Crystal record: Cs2YbBr4 (I4/mmm)

This crystal was built from Cs2YbCl4 (I4/mmm) by replacing Cl by Br.

How was it computed?
Structure relaxed by r2SCAN in the program VASP. Relaxed separately: the hybrid HSE06 (VASP) and PBEsol (VASP).

Computing times, on virtual CPUs of a shared Intel Xeon server
Method | k-points | One run
r2SCAN (VASP) | 5×5×5 | 3.3 min on 1 CPU
PBEsol (VASP) | 5×5×5 | 84 s on 1 CPU
mTASK (VASP) | 5×5×5 | 2.8 min on 1 CPU
LAK (VASP) | 5×5×5 | 4.8 min on 1 CPU
DD-r2SCANH (VASP) | 3×3×3 | 3.8 min on 6 CPUs
HSE06 (VASP) | 3×3×3 | 2.1 min on 12 CPUs
One run is the wall time to compute the 7-atom cell from scratch, at fixed geometry with those k-points, plus any analysis of its bands, orbitals and charges, which differs between methods. One run of DD-r2SCANH (VASP) leaves out the run for its permittivity. Semilocal runs correct the energies, forces and stresses of HSE06 (VASP) for a coarse k-mesh, and a single run's time leaves them out.

The formation energy's elemental references include the Br2 molecule. r2SCAN: The 4f electrons are frozen in the core as in Yb2+, so there are no 4f levels or moments. HSE06: The 4f electrons are frozen in the core as in Yb2+, so there are no 4f levels or moments. PBEsol: The 4f electrons are frozen in the core as in Yb2+, so there are no 4f levels or moments. r2SCAN (VASP): With the Yb_2 pseudopotential, volumes can be far from those in all-electron runs with the same functional: YbO's is 5% smaller and YbF2's over 10% smaller, while YbS's is 4% larger. HSE06 (VASP): With the Yb_2 pseudopotential, volumes can be far from those in all-electron runs with the same functional: YbO's is 5% smaller and YbF2's over 10% smaller, while YbS's is 4% larger. PBEsol (VASP): With the Yb_2 pseudopotential, volumes can be far from those in all-electron runs with the same functional: YbO's is 5% smaller and YbF2's over 10% smaller, while YbS's is 4% larger. The HSE06 k-mesh is coarse, which can put its gap about 0.05 eV off.

What does the calculation predict?
Band gap (eV): r2SCAN gives 5.04, HSE06 gives 5.48, PBEsol gives 4.36
Formation energy (eV/atom): r2SCAN gives −2.358, PBEsol gives −2.110
Volume per atom (Å³): r2SCAN gives 40.67, HSE06 gives 41.59, PBEsol gives 39.19
Bulk modulus (GPa): r2SCAN gives 18, PBEsol gives 18

In r2SCAN the gap is indirect; the valence edge is mainly Br p; the conduction edge is mainly Br s, Cs s and Yb s. mTASK in the program VASP disagrees on the band gap, giving 7.51 eV. The hybrid DD-r2SCANH in the program VASP disagrees on the band gap, giving 7.20 eV.

What is known of its stability?
At 0 K, PBEsol finds no imaginary vibration at the zone centre.

Where are the atoms?
The crystal is tetragonal (I4/mmm). Its primitive cell in POSCAR format:
Cs2YbBr4
1.0
0 -5.613 0
-5.613 0 0
2.8065 -2.8065 -9.0352
Br Cs Yb
4 2 1
Direct
0.5 0 0
0 0.5 0
0.158 0.842 0.6841
0.842 0.158 0.3159
0.3578 0.6422 0.2844
0.6422 0.3578 0.7156
0 0 0